Hexagonal Eu10RuHg3 from first principles

The starting structure is that of Y10RuCd3 (P63/mmc), with Y replaced by Eu, and Cd replaced by Hg.

Method
VASP relaxed the atoms and the lattice in PBE+U, with PBE PAW potentials (Ru_pv, Eu, Hg), a 520 eV cutoff, Gaussian smearing of 0.1 eV, U = 6 eV on Eu f and 3×3×3 k-points along the computed cell's own vectors. The spins are collinear and spin–orbit coupling is left out, so no moment has an orbital part. An atom's moment is the part within a sphere round it, so the atoms' moments needn't add up to the cell's.

Computing times, on virtual CPUs of a shared Intel Xeon server
Method | k-points | Work | Runs | Total CPU time
PBE+U (VASP) | 3×3×3 | 1 cell of 28 atoms, relaxed | 3 | 63 h
A total includes any relaxation, mostly from another method's geometry, and further runs for band edges, spin states, other properties or references, whose cells and meshes can differ.

The PBE+U formation energy is against the pure elements, each relaxed by the same method, and has no fitted corrections. In a test on known compounds, such values lay typically 0.05 eV per atom from measured enthalpies, and over 0.18 in one case of ten. It doesn't show whether the crystal is stable against other compounds.

Results
Property | Method and value
Net spin moment of the 28-atom cell | PBE+U gives 149.95 μB
Formation energy | PBE+U gives −0.221 eV/atom
Volume | PBE+U gives 35.26 Å³ per atom

In PBE+U the state given has antiparallel spins that don't cancel, and no gap or one of under 0.1 eV. Its spins started with sizes of 7 μB on Eu. The crystal was relaxed from a start with parallel spins. No other order was tried, so the true one is left open. The relaxation kept the symmetry of the atoms and their starting spins. Any distortions of under 0.02 Å were then averaged out.

Structure
The crystal is hexagonal (P63/mmc). Its 28-atom cell in fractional coordinates:
a, b, c = 10.391, 10.391, 10.559 Å; α, β, γ = 90°, 90°, 120°
Ru 0.6667 0.3333 0.75
Ru 0.3333 0.6667 0.25
Eu 0 0 0
Eu 0 0 0.5
Eu 0.7913 0.5827 0.9338
Eu 0.4173 0.2087 0.9338
Eu 0.7913 0.2087 0.9338
Eu 0.2087 0.4173 0.0662
Eu 0.5827 0.7913 0.0662
Eu 0.2087 0.7913 0.0662
Eu 0.2087 0.4173 0.4338
Eu 0.5827 0.7913 0.4338
Eu 0.2087 0.7913 0.4338
Eu 0.7913 0.5827 0.5662
Eu 0.4173 0.2087 0.5662
Eu 0.7913 0.2087 0.5662
Eu 0.4614 0.9227 0.75
Eu 0.0773 0.5386 0.75
Eu 0.4614 0.5386 0.75
Eu 0.5386 0.0773 0.25
Eu 0.9227 0.4614 0.25
Eu 0.5386 0.4614 0.25
Hg 0.1189 0.2379 0.75
Hg 0.7621 0.8811 0.75
Hg 0.1189 0.8811 0.75
Hg 0.8811 0.7621 0.25
Hg 0.2379 0.1189 0.25
Hg 0.8811 0.1189 0.25

Spin moments in μB, in the same order of atoms:
PBE+U: −0.40 −0.40 6.82 6.82 6.83 6.83 6.83 6.83 6.83 6.83 6.83 6.83 6.83 6.83 6.83 6.83 6.86 6.86 6.86 6.86 6.86 6.86 0.03 0.03 0.03 0.03 0.03 0.03